Relaxed structures from a DFT study of interstitial C in Ta3N5 (Cmcm)

They can include metastable forms and reference structures, such as a clean host or a free molecule. Learned potentials proposed many of the starting structures, and made any amorphous part.

A periodic cell (CN50Ta30, charge +2), relaxed in r2SCAN:
81
Lattice="0 -10.2616 0 0 0 10.2984 -9.6807 -5.1308 0" pbc="T T T"
Ta -7.812 -11.638 0.577
Ta -3.841 -11.64 0.575
Ta -1.964 -6.502 0.627
Ta -0.009 -1.368 0.63
N -5.83 -12.211 0.717
N -0.038 -7.118 0.728
Ta -5.825 -6.6 0.691
N -1.942 -1.986 0.73
N -7.761 -7.109 0.807
N -3.899 -7.106 0.815
N -7.88 -9.809 1.184
N -3.791 -9.811 1.182
N -0.018 -9.776 1.222
N -1.969 -4.647 1.22
N -5.836 -4.594 1.39
Ta -5.839 -13.051 2.565
N -7.79 -12.606 2.567
Ta -3.885 -8.351 2.565
Ta -7.799 -8.347 2.567
Ta -0.05 -8.234 2.568
N -5.834 -8.046 2.573
N -1.927 -7.556 2.568
C -5.826 -5.258 2.563
Ta -1.948 -3.104 2.568
N -3.873 -2.359 2.569
N -0.055 -2.421 2.567
N -5.841 -4.6 3.738
N -0.008 -9.777 3.916
N -1.961 -4.648 3.918
N -7.879 -9.81 3.952
N -3.775 -9.81 3.953
N -7.765 -7.111 4.327
N -3.899 -7.106 4.32
N -5.831 -12.213 4.416
N -0.038 -7.119 4.404
Ta -5.828 -6.601 4.439
N -1.944 -1.989 4.404
Ta -1.966 -6.504 4.512
Ta -0.011 -1.369 4.509
Ta -7.813 -11.638 4.559
Ta -3.844 -11.637 4.559
Ta -7.77 -8.896 5.765
Ta -3.894 -8.901 5.768
Ta -0.044 -8.903 5.755
N -5.827 -8.244 5.845
Ta -1.934 -3.773 5.753
N -7.767 -13.43 5.906
N -1.972 -8.293 5.915
Ta -5.831 -3.72 5.867
N -3.889 -3.172 5.909
N -0.005 -3.162 5.918
N -5.83 -5.61 6.268
N -7.745 -10.742 6.392
N -3.925 -10.744 6.392
N -1.967 -5.618 6.362
N -0.018 -0.486 6.361
N -5.83 -13.068 7.715
Ta -7.82 -12.273 7.716
Ta -3.819 -12.276 7.718
N -7.727 -7.819 7.717
N -3.927 -7.821 7.715
N -0.032 -7.806 7.719
Ta -9.668 -7.134 7.719
Ta -5.82 -7.088 7.713
Ta -1.973 -7.137 7.717
N -1.94 -2.668 7.719
N -7.743 -10.741 9.041
N -3.911 -10.741 9.042
N -1.959 -5.619 9.071
N -0.008 -0.486 9.072
N -5.828 -5.609 9.16
N -7.768 -13.431 9.533
N -1.974 -8.292 9.521
N -3.89 -3.172 9.528
N -0.005 -3.162 9.52
N -5.828 -8.242 9.586
Ta -5.834 -3.719 9.56
Ta -7.771 -8.895 9.666
Ta -3.897 -8.897 9.664
Ta -0.048 -8.903 9.677
Ta -1.937 -3.774 9.678

A periodic cell (CN50Ta30, charge +4), relaxed in r2SCAN:
81
Lattice="0 -10.2616 0 0 0 10.2984 -9.6807 -5.1308 0" pbc="T T T"
Ta 0.001 -1.284 0.472
Ta -7.725 -11.659 0.611
Ta -3.888 -11.601 0.606
Ta -5.793 -6.467 0.603
Ta -1.952 -6.522 0.613
N -5.796 -12.217 0.745
N -3.886 -7.085 0.745
N -0.003 -7.095 0.741
N -7.811 -7.073 0.899
N -1.871 -1.941 0.901
N -9.675 -14.891 1.187
N -7.542 -9.792 1.225
N -3.862 -9.761 1.208
N -2.116 -4.661 1.229
N -5.814 -4.632 1.209
N -7.763 -12.67 2.544
Ta -7.571 -8.268 2.483
Ta -0.004 -8.269 2.55
Ta -2.11 -3.133 2.488
Ta -3.829 -8.247 2.565
N -5.748 -7.567 2.579
N -1.92 -7.539 2.555
Ta -5.859 -3.116 2.561
N -3.932 -2.436 2.567
N -9.676 -8.147 2.87
C -9.679 -9.33 3.571
N -9.672 -14.969 3.893
N -8.45 -9.822 3.893
N -3.842 -9.762 3.924
N -1.237 -4.683 3.901
N -5.83 -4.633 3.924
N -9.676 -12.343 4.383
N -5.826 -12.184 4.355
N -7.734 -7.19 4.379
N -3.853 -7.052 4.366
N -1.945 -2.053 4.37
Ta -3.872 -11.614 4.533
Ta -5.803 -6.485 4.532
Ta -7.768 -11.708 4.577
Ta -1.901 -6.583 4.57
Ta -9.678 -6.504 4.589
Ta -9.678 -14.015 5.751
Ta -3.877 -8.876 5.759
Ta -5.803 -3.751 5.755
N -7.748 -13.36 5.879
Ta -7.74 -8.798 5.895
N -5.791 -8.277 5.896
N -1.921 -8.231 5.876
Ta -1.945 -3.677 5.891
N -3.882 -3.144 5.89
N -9.679 -8.27 5.994
N -7.596 -10.702 6.303
N -2.078 -5.575 6.303
N -3.847 -10.724 6.366
N -5.832 -5.592 6.368
N -0.001 -0.491 6.365
N -9.674 -12.937 7.7
N -5.808 -12.928 7.716
Ta -7.723 -12.214 7.721
Ta -3.898 -12.235 7.726
N -7.729 -7.842 7.713
N -3.86 -7.792 7.71
Ta -9.676 -7.147 7.723
Ta -5.759 -7.108 7.723
Ta -1.933 -7.085 7.721
N -1.947 -2.712 7.712
N -0.006 -0.433 9.041
N -7.822 -10.71 9.058
N -3.867 -10.723 9.071
N -5.817 -5.593 9.072
N -1.866 -5.579 9.059
N -7.729 -13.366 9.523
N -9.679 -8.266 9.537
N -5.827 -8.257 9.534
N -1.948 -8.239 9.516
N -3.849 -3.125 9.543
Ta -0.001 -8.789 9.648
Ta -7.741 -8.9 9.686
Ta -3.89 -8.862 9.669
Ta -1.939 -3.768 9.687
Ta -5.792 -3.732 9.665

A periodic cell (CN50Ta30), relaxed in r2SCAN:
81
Lattice="0 -10.2616 0 0 0 10.2984 -9.6807 -5.1308 0" pbc="T T T"
Ta -7.777 -11.64 0.605
Ta -3.873 -11.634 0.612
Ta -5.825 -6.524 0.601
Ta -1.957 -6.507 0.599
Ta -0.006 -1.375 0.599
N -5.83 -12.229 0.719
N -7.762 -7.103 0.746
N -0.032 -7.112 0.715
N -1.947 -1.976 0.726
N -3.893 -7.106 0.752
N -7.774 -9.785 1.193
N -3.888 -9.782 1.202
N -0.008 -9.781 1.202
N -5.799 -4.652 1.196
N -1.968 -4.653 1.205
Ta -5.856 -13.349 2.508
N -7.801 -12.568 2.517
N -1.944 -7.569 2.548
Ta -1.974 -3.112 2.55
N -3.878 -2.366 2.534
N -0.033 -2.446 2.545
Ta -7.779 -8.267 2.567
Ta -3.905 -8.253 2.566
Ta -0.02 -8.247 2.551
N -5.837 -7.591 2.559
C -6.546 -4.784 3.609
N -5.254 -4.674 3.846
N -7.747 -9.82 3.886
N -3.906 -9.812 3.895
N -0.043 -9.798 3.898
N -1.941 -4.66 3.901
N -5.84 -12.331 4.403
N -7.805 -7.205 4.382
N -3.872 -7.159 4.37
N -0.025 -7.136 4.379
N -1.963 -1.987 4.375
Ta -7.765 -11.656 4.494
Ta -3.899 -11.661 4.5
Ta -1.957 -6.512 4.501
Ta -0.02 -1.39 4.497
Ta -5.838 -6.559 4.569
Ta -7.775 -8.904 5.736
Ta -3.883 -8.909 5.733
Ta -0.027 -8.917 5.732
Ta -1.948 -3.782 5.738
N -7.764 -13.474 5.898
N -5.827 -8.285 5.877
N -1.955 -8.321 5.907
Ta -5.817 -3.693 5.946
N -3.866 -3.172 5.919
N -0.022 -3.191 5.909
N -7.781 -10.774 6.336
N -3.901 -10.76 6.347
N -5.875 -5.609 6.342
N -1.966 -5.632 6.348
N -0.007 -0.505 6.345
N -5.819 -12.966 7.705
Ta -7.801 -12.263 7.704
Ta -3.826 -12.262 7.714
N -7.75 -7.85 7.697
N -3.898 -7.832 7.7
N -0.021 -7.824 7.703
Ta -9.67 -7.153 7.704
Ta -1.958 -7.154 7.703
Ta -5.818 -7.149 7.723
N -1.935 -2.686 7.716
N -7.776 -10.742 9.029
N -3.863 -10.74 9.044
N 0.001 -0.489 9.05
N -5.825 -5.622 9.053
N -1.964 -5.618 9.051
N -7.756 -13.431 9.507
N -5.824 -8.295 9.523
N -1.955 -8.301 9.511
N -3.891 -3.167 9.511
N -0.013 -3.171 9.519
Ta -7.769 -8.904 9.661
Ta -3.886 -8.9 9.663
Ta -0.018 -8.898 9.657
Ta -5.825 -3.769 9.678
Ta -1.955 -3.768 9.664

A periodic cell (CN50Ta30, charge -2), relaxed in r2SCAN:
81
Lattice="0 -10.2616 0 0 0 10.2984 -9.6807 -5.1308 0" pbc="T T T"
Ta -7.727 -11.645 0.565
Ta -3.851 -11.645 0.602
C -7.721 -7.169 0.619
Ta -5.757 -6.486 0.642
Ta -1.918 -6.515 0.602
Ta -0.006 -1.366 0.631
N -9.669 -12.239 0.75
N -5.792 -12.233 0.747
N -3.834 -7.134 0.766
N -1.937 -1.998 0.763
N -3.839 -9.801 1.219
N -0.265 -9.74 1.185
N -1.937 -4.669 1.217
N -5.524 -4.602 1.188
N -7.75 -9.866 1.287
N -7.735 -6.207 1.6
Ta -7.742 -8.26 2.531
Ta -0.003 -8.277 2.549
Ta -5.787 -3.141 2.549
N -7.732 -12.79 2.573
Ta -3.843 -8.28 2.572
N -5.754 -7.655 2.595
N -1.918 -7.534 2.58
Ta -1.949 -3.145 2.571
N -0.025 -2.535 2.591
N -3.865 -2.412 2.577
N -9.648 -14.947 3.905
N -7.715 -9.796 3.939
N -3.824 -9.806 3.922
N -5.798 -4.684 3.906
N -1.942 -4.673 3.92
N -9.663 -12.259 4.38
N -5.793 -12.258 4.385
N -7.728 -7.127 4.441
N -3.849 -7.13 4.397
N -1.925 -1.996 4.394
Ta -3.853 -11.656 4.525
Ta -7.724 -11.648 4.498
Ta -9.645 -6.54 4.518
Ta -5.803 -6.54 4.514
Ta -1.915 -6.525 4.519
Ta -9.651 -14.057 5.746
Ta -5.799 -3.796 5.746
Ta -7.725 -8.929 5.779
Ta -3.846 -8.908 5.763
Ta -1.924 -3.78 5.763
N -7.722 -13.469 5.896
N -9.664 -8.33 5.91
N -5.779 -8.33 5.912
N -1.903 -8.313 5.901
N -3.859 -3.185 5.901
N -7.732 -10.79 6.36
N -3.857 -10.76 6.368
N -5.771 -5.645 6.365
N -1.915 -5.629 6.368
N -0.005 -0.513 6.361
N -9.655 -12.983 7.705
N -5.785 -12.987 7.708
Ta -7.714 -12.302 7.732
N -7.718 -7.832 7.704
N -3.839 -7.837 7.7
Ta -9.634 -7.184 7.723
Ta -5.785 -7.18 7.723
Ta -1.9 -7.165 7.709
N -1.921 -2.71 7.695
Ta -3.839 -2.037 7.71
N -7.713 -10.79 9.058
N -3.83 -10.755 9.058
N -9.61 -5.64 9.079
N -5.828 -5.641 9.086
N -1.932 -5.623 9.058
N -7.726 -13.491 9.543
N -5.761 -8.349 9.5
N -1.924 -8.285 9.507
N -3.845 -3.15 9.504
N -0.011 -3.211 9.492
Ta -3.855 -8.905 9.672
Ta -0.005 -8.911 9.677
Ta -5.779 -3.775 9.672
Ta -1.924 -3.773 9.675
Ta -7.728 -8.871 9.787

A periodic cell (CN50Ta30, charge -1, atomic moments summing to 0.7 μB), relaxed in r2SCAN:
81
Lattice="0 -10.2616 0 0 0 10.2984 -9.6807 -5.1308 0" pbc="T T T"
Ta -7.768 -11.642 0.614
Ta -3.883 -11.641 0.611
Ta -5.825 -6.521 0.593
Ta -1.958 -6.508 0.604
Ta -0.012 -1.374 0.598
N -5.831 -12.241 0.729
N -7.765 -7.1 0.747
N -3.895 -7.108 0.747
N -0.031 -7.111 0.714
N -1.951 -1.98 0.722
N -7.77 -9.782 1.199
N -3.888 -9.787 1.203
N -0.01 -9.784 1.206
N -5.822 -4.661 1.188
N -1.972 -4.654 1.206
N -7.802 -12.585 2.521
N -1.946 -7.569 2.541
Ta -5.846 -3.125 2.534
N -3.873 -2.369 2.533
N -0.036 -2.442 2.546
Ta -7.784 -8.252 2.563
Ta -3.899 -8.251 2.567
Ta -0.018 -8.248 2.554
N -5.834 -7.585 2.56
Ta -1.978 -3.116 2.556
C -6.538 -4.697 3.787
N -5.154 -4.674 3.839
N -7.78 -9.805 3.891
N -3.886 -9.807 3.893
N -0.048 -9.792 3.905
N -1.939 -4.66 3.904
N -5.837 -12.271 4.37
N -7.801 -7.177 4.376
N -3.861 -7.164 4.369
N -0.029 -7.125 4.372
N -1.958 -1.987 4.375
Ta -3.897 -11.657 4.506
Ta -7.772 -11.65 4.502
Ta -5.833 -6.529 4.535
Ta -1.96 -6.512 4.515
Ta -0.019 -1.384 4.508
Ta -7.774 -8.903 5.733
Ta -3.881 -8.907 5.732
Ta -0.019 -8.91 5.744
Ta -1.967 -3.775 5.741
Ta -5.843 -3.767 5.782
N -7.788 -13.421 5.909
N -5.827 -8.289 5.864
N -1.951 -8.315 5.906
N -3.875 -3.156 5.907
N -0.025 -3.185 5.908
N -7.756 -10.758 6.348
N -3.903 -10.758 6.351
N -5.813 -5.626 6.361
N -1.974 -5.629 6.354
N -0.004 -0.502 6.353
N -5.825 -12.993 7.683
Ta -7.759 -12.286 7.699
Ta -3.871 -12.291 7.698
N -3.893 -7.851 7.701
N -7.754 -7.844 7.7
N -0.022 -7.83 7.718
Ta -5.813 -7.159 7.702
Ta -1.951 -7.162 7.709
N -1.946 -2.699 7.715
Ta 0.001 -2.032 7.704
N -3.89 -10.751 9.042
N -7.766 -10.745 9.035
N -5.829 -5.629 9.047
N -1.959 -5.624 9.051
N -0.014 -0.491 9.052
N -7.76 -13.429 9.514
N -5.827 -8.303 9.52
N -1.961 -8.308 9.518
N -3.894 -3.172 9.512
N -0.015 -3.176 9.519
Ta -7.768 -8.912 9.657
Ta -3.896 -8.912 9.659
Ta -0.022 -8.896 9.655
Ta -5.832 -3.775 9.659
Ta -1.96 -3.769 9.659

A periodic cell (CN50Ta30, charge +1, atomic moments summing to 0.7 μB), relaxed in r2SCAN:
81
Lattice="0 -10.2616 0 0 0 10.2984 -9.6807 -5.1308 0" pbc="T T T"
Ta -7.813 -11.637 0.577
Ta -3.842 -11.643 0.576
Ta -1.968 -6.502 0.612
Ta -0.008 -1.369 0.618
N -5.833 -12.18 0.73
N -0.044 -7.108 0.73
N -1.938 -1.984 0.726
N -7.769 -7.111 0.795
N -3.895 -7.113 0.8
Ta -5.828 -6.57 0.769
N -7.89 -9.807 1.191
N -3.776 -9.812 1.19
N -0.024 -9.775 1.217
N -1.969 -4.647 1.216
N -5.828 -4.563 1.383
Ta -5.844 -13.036 2.564
N -7.814 -12.622 2.568
Ta -7.815 -8.334 2.565
Ta -3.87 -8.341 2.564
Ta -0.055 -8.237 2.566
N -5.837 -8.05 2.571
N -1.934 -7.551 2.567
C -5.817 -5.254 2.568
Ta -1.952 -3.109 2.569
N -3.858 -2.37 2.567
N -0.057 -2.412 2.567
N -5.834 -4.57 3.756
N -7.889 -9.807 3.946
N -3.768 -9.81 3.946
N -0.012 -9.776 3.92
N -1.972 -4.648 3.92
N -7.773 -7.117 4.34
N -3.894 -7.11 4.332
N -5.833 -12.18 4.401
N -0.044 -7.111 4.402
Ta -5.827 -6.578 4.371
N -1.94 -1.986 4.404
Ta -1.968 -6.505 4.528
Ta -0.008 -1.367 4.519
Ta -7.814 -11.637 4.559
Ta -3.846 -11.638 4.559
Ta -7.764 -8.894 5.761
Ta -3.902 -8.897 5.766
Ta -0.034 -8.898 5.759
N -5.827 -8.249 5.833
Ta -5.829 -3.758 5.821
Ta -1.944 -3.77 5.755
N -7.763 -13.429 5.896
N -1.969 -8.292 5.917
N -3.889 -3.169 5.902
N -0.007 -3.164 5.923
N -5.831 -5.633 6.262
N -7.739 -10.743 6.391
N -3.922 -10.745 6.389
N -1.964 -5.617 6.369
N -0.012 -0.484 6.366
N -5.827 -13.092 7.716
Ta -7.788 -12.285 7.715
Ta -3.848 -12.29 7.719
N -7.725 -7.832 7.719
N -3.922 -7.833 7.713
N -0.019 -7.805 7.717
Ta -1.962 -7.151 7.718
Ta -9.669 -7.148 7.719
Ta -5.816 -7.096 7.715
N -1.946 -2.669 7.718
N -7.736 -10.742 9.041
N -3.921 -10.744 9.042
N -1.962 -5.618 9.063
N -0.004 -0.484 9.065
N -5.828 -5.631 9.171
N -7.768 -13.429 9.54
N -1.971 -8.295 9.517
N -3.889 -3.17 9.535
N -0.007 -3.16 9.517
N -5.827 -8.246 9.599
Ta -5.836 -3.755 9.599
Ta -7.761 -8.892 9.668
Ta -3.905 -8.895 9.672
Ta -0.039 -8.899 9.674
Ta -1.947 -3.771 9.673

A periodic cell (CN50Ta30, charge +3, atomic moments summing to 0.7 μB), relaxed in r2SCAN:
81
Lattice="0 -10.2616 0 0 0 10.2984 -9.6807 -5.1308 0" pbc="T T T"
Ta -7.81 -11.635 0.587
Ta -3.846 -11.637 0.584
Ta -5.825 -6.674 0.561
Ta -1.958 -6.498 0.617
Ta -0.015 -1.368 0.622
N -5.832 -12.243 0.715
N -0.034 -7.113 0.737
N -1.948 -1.979 0.737
N -7.768 -7.112 0.785
N -3.892 -7.109 0.787
N -7.82 -9.798 1.196
N -3.844 -9.799 1.194
N -0.013 -9.778 1.22
N -1.976 -4.646 1.22
N -5.83 -4.644 1.381
Ta -5.838 -13.086 2.562
N -7.782 -12.613 2.566
Ta -7.819 -8.313 2.568
Ta -3.862 -8.316 2.565
Ta -0.045 -8.237 2.566
N -5.833 -7.843 2.571
N -1.937 -7.565 2.567
C -5.821 -5.211 2.572
Ta -1.955 -3.107 2.567
N -3.883 -2.365 2.568
N -0.048 -2.435 2.567
N -5.835 -4.644 3.763
N -7.821 -9.799 3.94
N -3.832 -9.798 3.94
N -0.004 -9.778 3.914
N -1.968 -4.647 3.917
N -3.891 -7.11 4.347
N -5.832 -12.243 4.415
N -7.771 -7.114 4.351
N -0.032 -7.116 4.394
N -1.95 -1.981 4.396
Ta -1.959 -6.499 4.519
Ta -0.018 -1.366 4.515
Ta -7.808 -11.635 4.55
Ta -3.85 -11.633 4.551
Ta -5.827 -6.673 4.567
Ta -7.797 -8.904 5.772
Ta -3.865 -8.907 5.774
Ta -0.034 -8.905 5.753
Ta -1.945 -3.773 5.754
N -7.764 -13.429 5.906
N -5.827 -8.256 5.867
N -1.962 -8.299 5.914
Ta -5.831 -3.705 5.88
N -3.892 -3.169 5.91
N -0.014 -3.168 5.915
N -5.83 -5.602 6.301
N -7.767 -10.746 6.385
N -3.902 -10.747 6.386
N -1.966 -5.618 6.362
N -0.018 -0.488 6.361
N -5.83 -13.051 7.717
Ta -7.834 -12.271 7.717
Ta -3.809 -12.274 7.718
N -7.734 -7.819 7.716
N -3.921 -7.819 7.715
N -0.033 -7.81 7.717
Ta -9.672 -7.129 7.719
Ta -5.821 -7.094 7.713
Ta -1.967 -7.133 7.716
N -1.94 -2.674 7.718
N -7.768 -10.745 9.046
N -3.891 -10.745 9.047
N -5.83 -5.601 9.131
N -1.958 -5.619 9.07
N -0.008 -0.487 9.073
N -7.766 -13.43 9.533
N -1.965 -8.299 9.521
Ta -5.834 -3.702 9.543
N -3.893 -3.17 9.529
N -0.016 -3.168 9.523
N -5.829 -8.255 9.563
Ta -7.801 -8.904 9.661
Ta -3.868 -8.904 9.658
Ta -0.038 -8.903 9.677
Ta -1.948 -3.774 9.678

A periodic cell (CN50Ta30, charge +4), relaxed in r2SCAN:
81
Lattice="0 -10.2616 0 0 0 10.2984 -9.6807 -5.1308 0" pbc="T T T"
Ta -7.931 -11.736 0.528
Ta -3.729 -11.729 0.527
Ta -9.639 -6.504 0.623
Ta -5.832 -6.501 0.629
Ta -2.022 -6.505 0.626
N -7.745 -7.203 0.73
N -3.924 -7.197 0.729
N -0.099 -7.066 0.783
N -1.887 -1.935 0.786
N -5.831 -11.795 0.911
N -5.83 -4.55 1.141
N -9.669 -14.906 1.2
C -5.836 -10.425 1.164
N -7.055 -9.836 1.209
N -4.599 -9.834 1.204
N -1.998 -4.645 1.202
N -7.782 -12.711 2.529
N -3.887 -2.445 2.529
Ta -0.051 -8.277 2.592
Ta -7.739 -8.216 2.634
Ta -3.942 -8.216 2.633
N -9.67 -7.603 2.567
N -2 -7.613 2.563
N -5.836 -7.42 2.564
Ta -5.841 -3.136 2.613
Ta -1.948 -3.142 2.596
N -7.817 -9.779 3.873
N -3.842 -9.779 3.874
N -0.033 -9.79 3.925
N -1.946 -4.659 3.924
N -5.83 -4.61 3.921
N -5.836 -12.206 4.363
N -7.758 -7.103 4.361
N -3.909 -7.102 4.364
N -0.032 -7.112 4.368
N -1.957 -1.981 4.368
Ta -7.781 -11.648 4.489
Ta -3.887 -11.647 4.488
Ta -5.832 -6.458 4.527
Ta -1.95 -6.506 4.524
Ta -0.036 -1.377 4.521
Ta -7.776 -8.889 5.731
Ta -3.89 -8.888 5.731
Ta -0.023 -8.901 5.762
Ta -1.964 -3.771 5.763
Ta -5.831 -3.716 5.773
N -7.771 -13.388 5.906
N -5.832 -8.269 5.885
N -1.958 -8.295 5.91
N -0.024 -3.165 5.905
N -3.892 -3.128 5.905
N -7.739 -10.729 6.339
N -3.931 -10.729 6.336
N -5.839 -5.577 6.356
N -1.968 -5.624 6.364
N -0.025 -0.492 6.363
N -5.83 -12.89 7.72
Ta -7.767 -12.207 7.678
Ta -3.881 -12.206 7.679
N -7.773 -7.857 7.714
N -3.889 -7.857 7.714
N -0.003 -7.827 7.738
Ta -5.827 -7.133 7.658
Ta -1.913 -7.141 7.702
N -1.977 -2.697 7.734
Ta -0.061 -2.008 7.697
N -5.839 -5.591 9.017
N -7.941 -10.701 9.104
N -3.721 -10.7 9.098
N -9.656 -5.622 9.061
N -2.014 -5.62 9.063
Ta -7.76 -8.804 9.535
Ta -3.92 -8.807 9.538
N -5.833 -8.181 9.471
N -0.026 -3.171 9.548
N -7.742 -13.342 9.62
N -1.962 -8.304 9.551
Ta -5.836 -3.816 9.573
N -3.924 -3.076 9.617
Ta -0.053 -8.923 9.65
Ta -1.942 -3.792 9.658

A periodic cell (CN50Ta30, charge -2), relaxed in r2SCAN:
81
Lattice="0 -10.2616 0 0 0 10.2984 -9.6807 -5.1308 0" pbc="T T T"
Ta -7.729 -11.635 0.647
Ta -5.787 -6.504 0.637
Ta -1.92 -6.516 0.614
Ta -3.846 -11.646 0.666
Ta -9.667 -6.508 0.657
N -9.669 -12.227 0.782
N -5.798 -12.237 0.756
N -7.725 -7.105 0.76
N -3.858 -7.099 0.787
N -1.916 -1.985 0.779
N -9.671 -14.91 1.243
N -7.735 -9.782 1.246
N -3.86 -9.783 1.245
N -5.783 -4.652 1.244
N -1.958 -4.667 1.211
Ta -9.663 -13.38 2.603
N -7.72 -12.69 2.573
Ta -7.757 -8.245 2.601
Ta -3.88 -8.242 2.607
N -5.813 -7.57 2.578
N -1.924 -7.582 2.596
N -9.642 -7.489 2.569
Ta -1.905 -3.185 2.613
Ta -5.787 -3.112 2.593
N -3.886 -2.36 2.568
N -9.628 -14.929 3.929
N -7.707 -9.784 3.948
N -3.891 -9.794 3.933
N -5.814 -4.653 3.944
C -1.162 -4.66 3.911
N -2.666 -4.637 3.934
N -9.623 -12.301 4.409
N -5.806 -12.242 4.4
N -7.724 -7.11 4.41
N -3.892 -7.148 4.402
N -1.927 -1.952 4.395
Ta -5.785 -6.505 4.55
Ta -1.904 -6.483 4.502
Ta -7.732 -11.637 4.567
Ta -3.859 -11.649 4.553
Ta -9.67 -6.512 4.561
Ta -1.913 -3.801 5.728
Ta -9.657 -14.021 5.772
Ta -7.745 -8.891 5.78
Ta -3.864 -8.891 5.765
Ta -5.775 -3.762 5.781
N -7.716 -13.436 5.949
N -5.795 -8.3 5.945
N -1.914 -8.283 5.89
N -9.629 -8.255 5.964
N -3.883 -3.123 5.95
N -7.744 -10.75 6.4
N -3.84 -10.739 6.394
N -9.678 -5.613 6.395
N -5.759 -5.62 6.393
N -1.963 -5.629 6.398
N -9.663 -12.976 7.738
Ta -7.718 -12.287 7.747
Ta -3.833 -12.286 7.736
N -3.846 -7.842 7.739
Ta -9.658 -7.162 7.745
Ta -5.77 -7.157 7.738
Ta -1.913 -7.148 7.704
N -1.913 -2.706 7.735
N -5.793 -12.956 7.763
N -7.71 -7.826 7.762
N -7.726 -10.748 9.092
N -3.842 -10.745 9.085
N -9.659 -5.611 9.086
N -5.793 -5.617 9.089
N -1.897 -5.625 9.076
N -7.733 -13.432 9.561
N -9.66 -8.3 9.557
N -5.78 -8.301 9.56
N -1.92 -8.3 9.556
N -3.854 -3.165 9.554
Ta -9.673 -14.037 9.694
Ta -7.726 -8.892 9.697
Ta -3.853 -8.914 9.7
Ta -5.796 -3.76 9.694
Ta -1.923 -3.769 9.688
